Computed properties of GeCPb6 (Cmm2)

GeCPb6 was derived from GeSi3 (Cmme; itself made from Si by substitution) by replacing 50% of the Ge by C in an ordered pattern, then replacing Si by Pb.

r2SCAN: meta-GGA DFT (VASP), gave the structure
PBEsol: plane-wave DFT (GPAW), relaxed for itself
PET-MAD-S 1.6: machine-learned potential, relaxed for itself

Computing times, on virtual CPUs of a shared Intel Xeon server
Method | k-points | One run
r2SCAN (VASP) | 10×10×4 | not given
r2SCAN (GPAW) | 10×10×4 | 20 min on 8 CPUs
PBEsol (GPAW) | 10×10×4 | 6.4 min on 8 CPUs
LAK (VASP) | 10×10×4 | not given
v2-sregTM (VASP) | 10×10×4 | not given
HSE06 (VASP) | 10×10×4 | not given
PET-MAD-S 1.6 | n/a | under 1 s on 1 CPU
One run is the wall time to compute the 8-atom cell from scratch, at fixed geometry with those k-points, plus any analysis of its bands, orbitals and charges, which differs between methods. HSE06 (VASP) takes its exact exchange from every second k-point along each axis.

The cell's proportions changed by 65% as it relaxed. A machine-learned potential finds that this structure, once disturbed, distorts and gains at least 105 meV per atom. The formation energy's elemental references include diamond-cubic C. The density of states is a broadened average over interpolated bands, and can be 20% or more from the value at the Fermi level itself.

data_GeCPb6
_symmetry_space_group_name_H-M 'Cmm2'
_symmetry_Int_Tables_number 35
_cell_length_a 3.281
_cell_length_b 13.556
_cell_length_c 12.578
_cell_angle_alpha 90
_cell_angle_beta 90
_cell_angle_gamma 90
loop_
_atom_site_label
_atom_site_fract_x
_atom_site_fract_y
_atom_site_fract_z
Pb1 0 0.3683 0.3195
Pb2 0 0 0.8875
Pb3 0 0.5 0.11
Pb4 0 0.1446 0.6954
C1 0 0.5 0.444
Ge1 0 0 0.5286

At 0 K, PET-MAD-S 1.6 finds a vibration that is very soft or unstable. In r2SCAN it is unstable against its elements.

Method | Formation energy (eV/atom) | Volume per atom (Å³) | Density of states at E_F (states/eV per atom)
r2SCAN | 0.401 | 34.96 | 0.30
PBEsol | 0.465 | 33.84 | 0.33
PET-MAD-S 1.6 | 0.431 | 35.42 | n/a

It has no band gap in r2SCAN, and the states at the Fermi level are mainly Pb p. It has none in HSE06 either. With 13×13×5 k-points in place of 10×10×4, r2SCAN gives a density of states at E_F of 0.34 states/eV per atom. OFR2 in the program VASP has no result, as it failed a test of convergence.